Trigonal LiTlO from first principles

The starting structure is a calculated one from the Alexandria database (agm005626520).

How was it computed?
We optimised the atoms and lattice with plane-wave HSE06+D3 in VASP, keeping the symmetry. For comparison we relaxed it with r2SCAN+D3(BJ) (VASP) and the machine-learned potential MACE-MPA-0+D3(BJ).

Computing times, on virtual CPUs of a shared Intel Xeon server
Method | k-points | One run
HSE06+D3 (VASP) | 5×5×5 | 6.9 min on 16 CPUs
r2SCAN+D3(BJ) (VASP) | 9×9×9 | 3.8 min on 1 CPU
r2SCAN+rVV10 (VASP) | 9×9×9 | 3.8 min on 4 CPUs
DD-RSH-CAM (VASP) | 5×5×5 | 5.6 min on 16 CPUs
MACE-MPA-0+D3(BJ) | n/a | under 1 s on 1 CPU
One run is the wall time to compute the 6-atom cell from scratch, at fixed geometry with those k-points, plus any analysis of its bands, orbitals and charges, which differs between methods. One run of DD-RSH-CAM (VASP) leaves out the run for its permittivity. Semilocal runs correct the energies, forces and stresses of HSE06+D3 (VASP) for a coarse k-mesh, and a single run's time leaves them out.

Spin-orbit coupling is left out of the properties listed below, though the crystal holds Tl. HSE06+D3 (VASP): In tests on layered crystals, this functional mostly had a layer's own lattice within 1%, but put the layers 2 to 3% too far apart. The HSE06+D3 k-mesh is coarse, which can put its gap about 0.05 eV off.

Where are the atoms?
The crystal is trigonal (R-3m). Its primitive cell in POSCAR format:
LiTlO
1.0
-1.6788 2.9077 0
1.6788 2.9077 0
-1.6788 -0.9692 -9.2705
Li O Tl
2 2 2
Direct
0.1421 0.7158 0.5737
0.8579 0.2842 0.4263
0.2122 0.5756 0.3635
0.7878 0.4244 0.6365
0.3964 0.2072 0.8108
0.6036 0.7928 0.1892

What does the calculation predict?
Property | Method and value
Band gap (eV) | HSE06+D3 gives 2.12, r2SCAN+D3(BJ) gives 1.87
Formation energy (eV/atom) | r2SCAN+D3(BJ) gives −1.387, MACE-MPA-0+D3(BJ) gives −1.350
Volume per atom (Å³) | HSE06+D3 gives 15.08, r2SCAN+D3(BJ) gives 15.00, MACE-MPA-0+D3(BJ) gives 16.46
Bulk modulus (GPa) | MACE-MPA-0+D3(BJ) gives 34
Harmonic-mean electron mass (m_e) | r2SCAN+D3(BJ) gives 0.756
Shear modulus (GPa) | MACE-MPA-0+D3(BJ) gives 15

In HSE06+D3 the gap is indirect. LDA in the program Quantum ESPRESSO disagrees on the harmonic-mean electron mass, giving 0.475 m_e.

What is known of its stability?
At 0 K, rev-vdW-DF2 in the program VASP finds no imaginary vibration at the zone centre.